Mg2Co3Cu3C2 (P-4m2)

This crystal was built from Mg2Co3Ni3C2 (Pmmm; itself made from MgCNi3 by substitution) by rearranging the Co and Ni atoms into a pattern of space group P-4m2, then replacing Ni by Pt, then replacing Pt by Cu.

Method
r2SCAN: meta-GGA DFT (VASP), gave the structure
PBEsol: plane-wave DFT (VASP), relaxed for itself
MACE-MPA-0: machine-learned potential, relaxed for itself

Computing times, on virtual CPUs of a shared Intel Xeon server
Method | k-points | One run
r2SCAN (VASP) | 8×8×4 | 4.8 min on 2 CPUs
PBEsol (VASP) | 8×8×4 | 88 s on 2 CPUs
LAK (VASP) | 8×8×4 | 9.4 min on 1 CPU
MACE-MPA-0 | n/a | under 1 s on 1 CPU
One run is the wall time to compute the 10-atom cell from scratch, at fixed geometry with those k-points, plus any analysis of its bands, orbitals and charges, which differs between methods.

The properties listed below are for a state with no moment on Co. The formation energy's elemental references include diamond-cubic C. The density of states is a broadened average over interpolated bands, and can be 20% or more from the value at the Fermi level itself. A review of the runs doubts the formation energy, density of states and volume per atom from r2SCAN (VASP) and LAK (VASP), as a missing or small moment may come from starting with too little spin, or none.

Structure
data_Mg2Co3Cu3C2
_symmetry_space_group_name_H-M 'P-4m2'
_symmetry_Int_Tables_number 115
_cell_length_a 3.83
_cell_length_b 3.83
_cell_length_c 7.603
_cell_angle_alpha 90
_cell_angle_beta 90
_cell_angle_gamma 90
loop_
_atom_site_label
_atom_site_fract_x
_atom_site_fract_y
_atom_site_fract_z
C1 0.5 0.5 0.254
Mg1 0 0 0.5
Mg2 0 0 0
Co1 0.5 0.5 0.5
Co2 0.5 0 0.2584
Cu1 0 0.5 0.2647
Cu2 0.5 0.5 0

Properties
Formation energy (eV/atom): r2SCAN gives 0.155, PBEsol gives 0.068, MACE-MPA-0 gives 0.098
Volume per atom (Å³): r2SCAN gives 11.15, PBEsol gives 11.04, MACE-MPA-0 gives 11.20
Bulk modulus (GPa): MACE-MPA-0 gives 160
Density of states at E_F (states/eV per atom): r2SCAN gives 0.54, PBEsol gives 0.60

It has no band gap in r2SCAN, and the states at the Fermi level are mainly Co d.

Stability
At 0 K, MACE-MPA-0 finds no imaginary vibration in a supercell of 40 atoms. In r2SCAN it is unstable against its elements.